Relaxed structures: Ba2EuNbO6

One point defect at a time was put into Ba2EuNbO6: O vacancy (6-fold site); O vacancy (4-fold site). The perfect cell has 30 atoms. Its lattice was held, and the atoms relaxed.

Ba2EuNbO6 (I4/m), spin-polarized, relaxed in r2SCAN:
{"group": "I4/m", "cell": {"a": 6.031, "c": 8.504}, "sites": [["Ba", "4d", 0, 0.5, 0.25], ["Eu", "2a", 0, 0, 0], ["Nb", "2b", 0, 0, 0.5], ["O", "4e", 0, 0, 0.2639], ["O", "8h", 0.193, 0.7312, 0.5]]}
